Relaxed structures: CoAg2Cu

In CoAg2Cu, one Cu atom in 8 was replaced by Fe or Zn. All runs used one cell of 32 atoms, in which the atoms and the lattice relaxed.

Fe substituting for Cu in CoAg2Cu (Pmm2), 1 in 8, spin-polarized, relaxed in r2SCAN (doubtful: the cells may be in different spin or electronic states, so their differences needn't come from the stated change):
{"group": "Imm2", "cell": {"a": 8.922, "b": 10.932, "c": 9.649}, "sites": [["Ag", "4c", 0.2487, 0.5, 0.9184], ["Ag", "4c", 0.2489, 0.5, 0.4325], ["Ag", "4d", 0, 0.1253, 0.8326], ["Ag", "4d", 0, 0.1254, 0.3223], ["Ag", "4d", 0, 0.375, 0.8213], ["Ag", "4d", 0, 0.3755, 0.3215], ["Ag", "8e", 0.2479, 0.2489, 0.4252], ["Co", "8e", 0.2429, 0.1176, 0.664], ["Co", "8e", 0.2468, 0.1392, 0.1654], ["Cu", "2a", 0, 0, 0.0888], ["Cu", "2b", 0, 0.5, 0.0832], ["Cu", "2b", 0, 0.5, 0.5835], ["Cu", "4d", 0, 0.2486, 0.5877], ["Cu", "4d", 0, 0.2537, 0.0828], ["Fe", "2a", 0, 0, 0.5876]]}

Fe substituting for Cu in CoAg2Cu (Pmm2), 1 in 8, spin-polarized, relaxed in PBEsol:
{"group": "Imm2", "cell": {"a": 8.825, "b": 10.68, "c": 9.51}, "sites": [["Ag", "4c", 0.2481, 0.5, 0.4245], ["Ag", "4c", 0.2496, 0.5, 0.9206], ["Ag", "4d", 0, 0.1255, 0.3228], ["Ag", "4d", 0, 0.1261, 0.8308], ["Ag", "4d", 0, 0.3746, 0.8232], ["Ag", "4d", 0, 0.3749, 0.3194], ["Ag", "8e", 0.2485, 0.2497, 0.4283], ["Co", "8e", 0.2409, 0.115, 0.6643], ["Co", "8e", 0.2497, 0.3802, 0.6656], ["Cu", "2a", 0, 0, 0.0852], ["Cu", "2b", 0, 0.5, 0.0817], ["Cu", "2b", 0, 0.5, 0.5841], ["Cu", "4d", 0, 0.2497, 0.0846], ["Cu", "4d", 0, 0.2506, 0.587], ["Fe", "2a", 0, 0, 0.5907]]}

Zn substituting for Cu in CoAg2Cu (Pmm2), 1 in 8, spin-polarized, relaxed in r2SCAN (doubtful: the cells may be in different spin or electronic states, so their differences needn't come from the stated change):
{"group": "Imm2", "cell": {"a": 9.021, "b": 10.974, "c": 9.537}, "sites": [["Ag", "4c", 0.2493, 0.5, 0.9281], ["Ag", "4c", 0.2494, 0.5, 0.422], ["Ag", "4d", 0, 0.125, 0.8282], ["Ag", "4d", 0, 0.1252, 0.3242], ["Ag", "4d", 0, 0.3748, 0.3263], ["Ag", "4d", 0, 0.3756, 0.8269], ["Ag", "8e", 0.2495, 0.2503, 0.4224], ["Co", "8e", 0.2458, 0.3655, 0.1645], ["Co", "8e", 0.2471, 0.3759, 0.6637], ["Cu", "2a", 0, 0, 0.0859], ["Cu", "2b", 0, 0.5, 0.0888], ["Cu", "2b", 0, 0.5, 0.5846], ["Cu", "4d", 0, 0.2498, 0.0833], ["Cu", "4d", 0, 0.2513, 0.5871], ["Zn", "2a", 0, 0, 0.5861]]}

Zn substituting for Cu in CoAg2Cu (Pmm2), 1 in 8, spin-polarized, relaxed in PBEsol:
{"group": "Imm2", "cell": {"a": 8.88, "b": 10.659, "c": 9.475}, "sites": [["Ag", "4c", 0.2499, 0.5, 0.4256], ["Ag", "4c", 0.25, 0, 0.425], ["Ag", "4d", 0, 0.1253, 0.3214], ["Ag", "4d", 0, 0.1256, 0.8251], ["Ag", "4d", 0, 0.3752, 0.8243], ["Ag", "4d", 0, 0.3752, 0.3239], ["Ag", "8e", 0.2496, 0.2499, 0.4255], ["Co", "8e", 0.249, 0.3739, 0.1664], ["Co", "8e", 0.2494, 0.3744, 0.6659], ["Cu", "2a", 0, 0, 0.0838], ["Cu", "2b", 0, 0.5, 0.0847], ["Cu", "2b", 0, 0.5, 0.5849], ["Cu", "4d", 0, 0.2511, 0.0842], ["Cu", "4d", 0, 0.2526, 0.5851], ["Zn", "2a", 0, 0, 0.5859]]}
